Relaxed structures: Sc6IrAg5

One point defect at a time was put into Sc6IrAg5: Ag vacancy (site 1 of 3); Sc-on-Ag antisite (site 2 of 3); Ir-on-Ag antisite (site 2 of 3). The perfect cell has 36 atoms. Its lattice was held, and the atoms relaxed.

Sc6IrAg5 (C2/m), relaxed in r2SCAN:
{"group": "C2/m", "cell": {"a": 4.78, "b": 14.396, "c": 6.734, "beta": 90.0}, "sites": [["Ag", "2d", 0, 0.5, 0.5], ["Ag", "4g", 0, 0.1741, 0], ["Ag", "4h", 0, 0.168, 0.5], ["Ir", "2b", 0, 0.5, 0], ["Sc", "4i", 0.0002, 0, 0.2349], ["Sc", "8j", 0.0002, 0.3414, 0.2431]]}

Sc6IrAg5 (C2/m), relaxed in PBEsol:
{"group": "C2/m", "cell": {"a": 4.735, "b": 14.271, "c": 6.668, "beta": 90.0}, "sites": [["Ag", "2d", 0, 0.5, 0.5], ["Ag", "4g", 0, 0.1746, 0], ["Ag", "4h", 0, 0.1685, 0.5], ["Ir", "2b", 0, 0.5, 0], ["Sc", "4i", 0.0002, 0, 0.7647], ["Sc", "8j", 0.0002, 0.3413, 0.7565]]}

A neutral Ag vacancy (site 1 of 3) in Sc6IrAg5 (C2/m), 36-atom cell, relaxed in r2SCAN:
{"group": "C2/m", "cell": {"a": 14.292, "b": 14.396, "c": 8.258, "beta": 125.1}, "sites": [["Ag", "4g", 0, 0.3273, 0], ["Ag", "4h", 0, 0.1717, 0.5], ["Ag", "4i", 0.1692, 0, 0.8352], ["Ag", "8j", 0.1652, 0.178, 0.3368], ["Ag", "8j", 0.1689, 0.3293, 0.8385], ["Ir", "2a", 0, 0, 0], ["Ir", "4i", 0.167, 0.5, 0.3299], ["Sc", "4i", 0.0774, 0.5, 0.9156], ["Sc", "4i", 0.0869, 0, 0.4106], ["Sc", "4i", 0.2445, 0, 0.2564], ["Sc", "8j", 0.081, 0.1588, 0.9197], ["Sc", "8j", 0.0842, 0.3496, 0.418], ["Sc", "8j", 0.2476, 0.3409, 0.2526]]}

A neutral Ag vacancy (site 1 of 3) in Sc6IrAg5 (C2/m), 36-atom cell, relaxed in PBEsol:
{"group": "C2/m", "cell": {"a": 14.152, "b": 14.271, "c": 8.178, "beta": 125.07}, "sites": [["Ag", "4g", 0, 0.3272, 0], ["Ag", "4h", 0, 0.1725, 0.5], ["Ag", "4i", 0.1695, 0, 0.8359], ["Ag", "8j", 0.1653, 0.1785, 0.3369], ["Ag", "8j", 0.1691, 0.3286, 0.8391], ["Ir", "2a", 0, 0, 0], ["Ir", "4i", 0.1674, 0.5, 0.329], ["Sc", "4i", 0.0774, 0.5, 0.9145], ["Sc", "4i", 0.0867, 0, 0.4108], ["Sc", "4i", 0.2448, 0, 0.2567], ["Sc", "8j", 0.081, 0.1588, 0.9196], ["Sc", "8j", 0.084, 0.3497, 0.4184], ["Sc", "8j", 0.2479, 0.3408, 0.2527]]}

A neutral Sc-on-Ag antisite (site 2 of 3) in Sc6IrAg5 (C2/m), 36-atom cell, relaxed in r2SCAN:
36
Lattice="4.7795 0 -6.7343 -2.3898 -7.1978 -6.7343 -2.3898 7.1978 -6.7343" pbc="T T T"
Sc -0.007 -0.005 -18.628
Sc 0.007 -0.005 -15.044
Ag -0.102 -2.6 -13.477
Ir -2.39 0.075 -13.469
Ag -0.071 2.503 -13.48
Sc 0.011 0 -11.903
Sc 0.013 4.916 -11.854
Sc 0.094 -4.918 -11.811
Sc 2.378 -2.272 -11.849
Sc -2.39 -2.179 -11.803
Sc -2.367 2.284 -11.805
Sc 2.277 2.273 -11.781
Ag 2.39 -4.749 -10.101
Ag 0.014 -2.449 -10.108
Ag -2.394 0.015 -10.065
Ag 2.39 -0.042 -10.101
Ag -2.403 4.749 -10.095
Ag 2.39 4.784 -10.101
Ag -0.025 2.452 -9.918
Sc -0.023 -4.914 -8.398
Sc 2.402 -2.272 -8.354
Sc 0.003 -0.075 -8.368
Sc -2.484 2.279 -8.392
Sc 2.503 2.273 -8.421
Sc 0 5.018 -8.4
Sc -2.403 -2.282 -8.349
Ag -2.319 -4.695 -6.723
Ag 0 -2.537 -6.734
Ir -2.331 0.072 -6.733
Ir 2.331 0.072 -6.736
Sc 0 2.437 -6.734
Ag -2.288 4.598 -6.726
Sc -0.003 -0.075 -5.101
Ag 0.025 2.452 -3.551
Ag 2.394 0.015 -3.403
Sc -0.011 0 -1.566

A neutral Sc-on-Ag antisite (site 2 of 3) in Sc6IrAg5 (C2/m), 36-atom cell, relaxed in PBEsol:
36
Lattice="4.7351 0 -6.6681 -2.3676 -7.1353 -6.6681 -2.3676 7.1353 -6.6681" pbc="T T T"
Sc -0.004 -0.003 -18.443
Sc 0.004 -0.003 -14.897
Ag -0.069 -2.561 -13.348
Ir -2.368 0.077 -13.336
Ag -0.066 2.485 -13.334
Sc 0.008 0.002 -11.777
Sc 0.087 -4.876 -11.702
Sc 2.36 -2.258 -11.733
Sc -2.366 -2.171 -11.697
Sc -2.353 2.269 -11.684
Sc 2.272 2.252 -11.665
Sc 0.008 4.871 -11.724
Ag 2.368 -4.704 -10.002
Ag 0.016 -2.432 -10.013
Ag -2.371 0.015 -9.97
Ag 2.368 -0.047 -10.002
Ag -2.384 4.703 -9.991
Ag 2.368 4.735 -10.002
Ag -0.031 2.436 -9.844
Sc -0.015 -4.867 -8.321
Sc -2.375 -2.264 -8.28
Sc 2.376 -2.258 -8.272
Sc 0.002 -0.064 -8.276
Sc -2.454 2.259 -8.302
Sc 2.464 2.252 -8.339
Sc -0.001 4.965 -8.308
Ag -2.302 -4.651 -6.671
Ag 0 -2.519 -6.668
Ir -2.331 0.049 -6.668
Ir 2.331 0.049 -6.668
Sc 0 2.432 -6.668
Ag -2.298 4.574 -6.657
Sc -0.002 -0.064 -5.06
Ag 0.031 2.436 -3.492
Ag 2.371 0.015 -3.366
Sc -0.008 0.002 -1.559

A neutral Ir-on-Ag antisite (site 2 of 3) in Sc6IrAg5 (C2/m), 36-atom cell, relaxed in r2SCAN:
36
Lattice="4.7795 0 -6.7343 -2.3898 -7.1978 -6.7343 -2.3898 7.1978 -6.7343" pbc="T T T"
Sc -0.006 0.005 -18.623
Ag -2.385 -0.033 -16.782
Sc 0.006 0.005 -15.048
Ag 2.334 -4.661 -13.45
Ir -2.39 -0.044 -13.469
Ag 0.056 2.536 -13.487
Ag 2.35 4.724 -13.5
Ag 0.04 -2.473 -13.437
Sc -2.4 -2.418 -11.89
Sc 0.001 0.006 -11.897
Sc -2.392 2.272 -11.855
Sc 2.499 2.316 -11.894
Sc -0.104 -4.908 -11.837
Sc 2.41 -2.258 -11.813
Sc -0.005 4.934 -11.836
Ag -2.394 -0.033 -10.155
Ag 0.031 2.417 -10.191
Ag 2.39 -4.781 -10.101
Ag -0.021 -2.416 -10.126
Ag 2.39 0.063 -10.101
Ag -2.369 4.782 -10.077
Ag 2.39 4.788 -10.101
Ag -2.42 -4.781 -10.012
Sc -2.385 -2.264 -8.367
Sc 2.37 -2.258 -8.389
Sc -2.286 2.29 -8.366
Sc 0.003 -4.926 -8.348
Sc -0.007 0.052 -8.306
Sc 2.281 2.316 -8.309
Sc 0.01 4.78 -8.313
Ag 0 -2.488 -6.734
Ir -2.377 0.005 -6.734
Ir 2.377 0.005 -6.734
Ir 0 2.387 -6.734
Sc 0.007 0.052 -5.163
Sc -0.001 0.006 -1.572

A neutral Ir-on-Ag antisite (site 2 of 3) in Sc6IrAg5 (C2/m), 36-atom cell, relaxed in PBEsol:
36
Lattice="4.7351 0 -6.6681 -2.3676 -7.1353 -6.6681 -2.3676 7.1353 -6.6681" pbc="T T T"
Sc -0.007 0.007 -18.438
Ag -2.362 -0.036 -16.616
Sc 0.007 0.007 -14.903
Ag 2.327 4.684 -13.37
Ag 2.315 -4.616 -13.323
Ag 0.04 -2.452 -13.303
Ir -2.368 -0.047 -13.336
Ag 0.053 2.519 -13.35
Sc -2.379 -2.398 -11.768
Sc 0.001 0.007 -11.776
Sc 2.473 2.299 -11.773
Sc -0.099 -4.864 -11.716
Sc 2.388 -2.242 -11.693
Sc -2.371 2.253 -11.737
Sc -0.005 4.889 -11.717
Ag -2.373 -0.036 -10.057
Ag 0.033 2.402 -10.094
Ag 2.368 -4.735 -10.002
Ag -0.023 -2.399 -10.026
Ag 2.368 0.063 -10.002
Ag -2.345 4.737 -9.979
Ag 2.368 4.744 -10.002
Ag -2.4 -4.733 -9.911
Sc 0.003 -4.882 -8.267
Sc -2.363 -2.247 -8.287
Sc 2.347 -2.242 -8.311
Sc -2.268 2.271 -8.288
Sc -0.008 0.05 -8.228
Sc 2.262 2.299 -8.231
Sc 0.011 4.737 -8.236
Ag 0 -2.473 -6.668
Ir -2.355 0.005 -6.666
Ir 2.355 0.005 -6.67
Ir 0 2.367 -6.668
Sc 0.008 0.05 -5.108
Sc -0.001 0.007 -1.56
